Y4Fe2CoIn16 (P4/mmm)

The starting structure is that of Y4Co3Ga16 (P4/mmm), with the Co on one of its sites replaced by Fe, and Ga replaced by In.

Method
VASP relaxed the atoms and the lattice in PBE, with PBE PAW potentials (Fe_pv, Co, Y_sv, In_d), a 520 eV cutoff, Gaussian smearing of 0.1 eV and 4×4×2 k-points along the computed cell's own vectors. The spins are collinear and spin–orbit coupling is left out, so no moment has an orbital part. An atom's moment is the part within a sphere round it, so the atoms' moments needn't add up to the cell's. In a test, such moments on V to Ni lay typically 0.2 to 0.4 μB from measured ordered moments. In a test, a search of spin orders like the one below ended with antiparallel spins for three in four known antiferromagnets, and with parallel ones for seven in eight ferromagnets.

Computing times, on virtual CPUs of a shared Intel Xeon server
Method | k-points | Work | Runs | Total CPU time
PBE (VASP) | 4×4×2 | 1 cell of 23 atoms, relaxed | 6 | 11 h
A total includes any relaxation, mostly from another method's geometry, and further runs for band edges, spin states, other properties or references, whose cells and meshes can differ.

The PBE formation energy is against the pure elements, each relaxed by the same method, and has no fitted corrections. In a test on known compounds, such values lay typically 0.05 eV per atom from measured enthalpies, and over 0.18 in one case of ten. It doesn't show whether the crystal is stable against other compounds.

Structure
The crystal is tetragonal (P4/mmm). Its 23-atom cell in JSON:
{"lattice_angstrom": [[6.5876, 0.0, 0.0], [0.0, 6.5876, 0.0], [0.0, 0.0, 12.3066]], "species": ["Fe", "Fe", "Co", "Y", "Y", "Y", "Y", "In", "In", "In", "In", "In", "In", "In", "In", "In", "In", "In", "In", "In", "In", "In", "In"], "fractional": [[0.5, 0.0, 0.5], [0.0, 0.5, 0.5], [0.0, 0.0, 0.0], [0.5, 0.0, 0.8054], [0.0, 0.5, 0.8054], [0.5, 0.0, 0.1946], [0.0, 0.5, 0.1946], [0.2501, 0.2501, 0.6194], [0.7499, 0.7499, 0.6194], [0.7499, 0.2501, 0.6194], [0.2501, 0.7499, 0.6194], [0.7499, 0.7499, 0.3806], [0.2501, 0.2501, 0.3806], [0.2501, 0.7499, 0.3806], [0.7499, 0.2501, 0.3806], [0.2713, 0.2713, 0.0], [0.7287, 0.7287, 0.0], [0.7287, 0.2713, 0.0], [0.2713, 0.7287, 0.0], [0.5, 0.5, 0.806], [0.5, 0.5, 0.194], [0.0, 0.0, 0.7922], [0.0, 0.0, 0.2078]]}

Spin moments in μB, in the same order of atoms:
PBE: 1.98 −1.98 0.00 0.03 −0.03 0.03 −0.03 0.00 0.00 0.00 0.00 0.00 0.00 0.00 0.00 0.00 0.00 0.00 0.00 0.00 0.00 0.00 0.00

Results
Net spin moment of the 23-atom cell: PBE gives 0.00 μB
Formation energy: PBE gives −0.235 eV/atom
Volume: PBE gives 23.22 Å³ per atom

In PBE the state given has antiparallel spins that cancel, and no gap or one of under 0.1 eV. Its spins started with sizes of 3 μB on Fe. The crystal was first relaxed from a start with parallel spins, and one other pattern of signs was then tried at that geometry. That lay 106 meV per atom of Fe below the first state, so it was relaxed in its turn and is the one given. The first had antiparallel spins that don't cancel, with a net moment of 2.20 μB for this cell. An order that wasn't tried may lie lower. The relaxation kept the symmetry of the atoms and their starting spins. Any distortions of under 0.02 Å were then averaged out.